Relaxed structures: PtSi

The amount of Pd in strained PtSi was varied, by putting it in place of one Pt atom in cells of 32, 16 and 8 atoms. In each cell the atoms and the lattice normal to the strained plane relaxed.

Pd substituting for Pt in PtSi (Pnma), under -2% of biaxial strain in the (001) plane, 6.25% Pd, relaxed in PBEsol:
32
Lattice="-5.472 0 -6.0355 5.4739 0 -6.0371 -5.473 -7.0704 0.0008" pbc="T T T"
Si -1.766 -2.65 -11.583
Pt -0.002 -0.881 -10.923
Pt -2.737 -4.431 -10.216
Si -4.499 -6.187 -9.547
Si -6.439 -4.418 -8.566
Si -0.964 -4.417 -8.57
Si -0.966 -0.884 -8.567
Pt -8.205 -6.187 -7.885
Pd -2.722 -6.187 -7.924
Pt -2.738 -2.693 -7.893
Pt -5.449 -6.187 -7.2
Pt -5.474 -2.652 -7.191
Pt -0.001 -2.65 -7.191
Si -3.707 -4.448 -6.512
Si -3.705 -0.896 -6.528
Si 1.766 -0.855 -6.513
Si -7.233 -6.187 -5.552
Si -1.78 -6.187 -5.56
Si -1.767 -2.653 -5.546
Pt -5.474 -4.417 -4.878
Pt -0.003 -4.421 -4.887
Pt -0.001 -0.886 -4.879
Pt -2.738 -4.41 -4.153
Pt -2.738 -0.872 -4.179
Pt 2.735 -0.893 -4.154
Si -4.5 -6.187 -3.498
Si 0.97 -2.658 -3.504
Si -4.503 -2.645 -3.504
Si -0.965 -0.886 -2.534
Pt -2.739 -2.609 -1.857
Pt -5.485 -6.187 -1.163
Si -3.706 -4.406 -0.492

Pd substituting for Pt in PtSi (Pnma), under -2% of biaxial strain in the (001) plane, 12.5% Pd, relaxed in PBEsol:
16
Lattice="-5.473 -3.5352 0.0014 5.473 -3.5352 -0.0014 -0.0015 3.5352 6.0317" pbc="T T T"
Si -1.76 -2.651 0.496
Si 3.689 -2.651 0.47
Pt -0.006 -4.421 1.151
Pt -0.006 -0.881 1.151
Pt -2.741 -0.888 1.875
Pt 2.732 -0.879 1.874
Si -4.497 -2.651 2.525
Si 0.968 -2.651 2.534
Si -0.965 -0.876 3.502
Si 4.508 -0.891 3.501
Pd -2.724 -2.651 4.151
Pt 2.732 -2.651 4.189
Pt -0.016 -2.651 4.871
Pt 0.021 0.884 4.867
Si -3.711 -0.901 5.549
Si 1.762 -0.866 5.548

Pd substituting for Pt in PtSi (Pnma), under -2% of biaxial strain in the (001) plane, 25% Pd, relaxed in PBEsol:
8
Lattice="0 -3.5352 0 -5.473 0 0.0032 0.0036 0 -6.0309" pbc="T T T"
Si -1.772 -2.651 -5.55
Pt -0.007 -0.884 -4.881
Pt -2.741 -0.884 -4.146
Si -4.496 -2.651 -3.498
Si -0.959 -0.884 -2.529
Pd -2.725 -2.651 -1.861
Pt -5.464 -2.651 -1.166
Si -3.714 -0.884 -0.48
